Relaxed structures: Mg2ZnO3

In Mg2ZnO3, one Mg atom in 12 (site 1 of 2) was replaced by Cd or Au. All runs used one cell of 36 atoms, in which the atoms and the lattice relaxed.

Cd substituting for Mg (site 1 of 2) in Mg2ZnO3 (C2/m), 1 in 12, relaxed in PBEsol (VASP):
36
Lattice="-4.5268 -5.0029 -0.0044 -4.5268 5.0029 0.0044 0 -3.6495 -7.7236" pbc="T T T"
Zn -6.022 -5.028 -7.097
Zn -3.032 -5.028 -7.097
Zn -4.527 0 -7.077
O -6.122 -1.324 -6.451
O -2.931 -1.324 -6.451
O -4.527 -6.404 -6.397
Mg -7.56 -2.766 -5.798
Cd -4.527 -2.764 -5.8
Mg -1.493 -2.766 -5.798
O -6.117 -4.163 -5.075
O -2.937 -4.163 -5.075
O -4.527 0.893 -5.127
Mg -4.527 -5.493 -4.5
Mg -6.031 -0.474 -4.489
Mg -3.023 -0.474 -4.489
O -7.543 -1.84 -3.856
O -1.511 -1.84 -3.856
O -4.527 -1.776 -3.764
Mg -6.048 -3.191 -3.199
Mg -3.005 -3.191 -3.199
Mg -4.527 1.815 -3.208
O -4.527 -4.558 -2.601
O -6.037 0.452 -2.584
O -3.017 0.452 -2.584
Mg -7.542 -0.886 -1.92
Mg -4.527 -0.894 -1.936
Mg -1.511 -0.886 -1.92
O -6.039 -2.252 -1.332
O -3.014 -2.252 -1.332
O -4.527 2.761 -1.307
Zn -4.527 -3.61 -0.656
Zn -6.05 1.392 -0.677
Zn -3.004 1.392 -0.677
O -4.527 -0.058 -0.107
O -7.542 0.018 -0.002
O -1.511 0.018 -0.002

Au substituting for Mg (site 1 of 2) in Mg2ZnO3 (C2/m), 1 in 12, spin-polarized, relaxed in PBEsol (VASP):
36
Lattice="-4.4822 -4.9832 -0.0671 -4.4822 4.9832 0.0671 0 -3.7317 -7.9096" pbc="T T T"
O -7.466 -3.72 -7.898
O -1.499 -3.72 -7.898
Zn -5.939 -5.078 -7.314
Zn -3.026 -5.078 -7.314
Zn -4.482 -0.092 -7.203
O -4.482 -6.434 -6.59
O -6.041 -1.399 -6.553
O -2.924 -1.399 -6.553
Mg -7.479 -2.823 -5.937
Au -4.482 -2.827 -5.919
Mg -1.486 -2.823 -5.937
O -6.046 -4.201 -5.229
O -2.918 -4.201 -5.229
O -4.482 0.833 -5.205
Mg -4.482 -5.523 -4.651
Mg -5.949 -0.544 -4.556
Mg -3.016 -0.544 -4.556
O -7.467 -1.877 -3.956
O -1.498 -1.877 -3.956
O -4.482 -1.775 -3.731
Mg -5.972 -3.203 -3.295
Mg -2.993 -3.203 -3.295
Mg -4.482 1.765 -3.253
O -4.482 -4.579 -2.711
O -5.999 0.425 -2.647
O -2.966 0.425 -2.647
Mg -7.468 -0.908 -1.972
Mg -4.482 -0.916 -1.995
Mg -1.496 -0.908 -1.972
O -6.003 -2.288 -1.358
O -2.961 -2.288 -1.358
O -4.482 2.733 -1.301
Zn -4.482 -3.605 -0.724
Zn -5.964 1.353 -0.687
Zn -3.001 1.353 -0.687
O -4.482 -0.093 -0.24
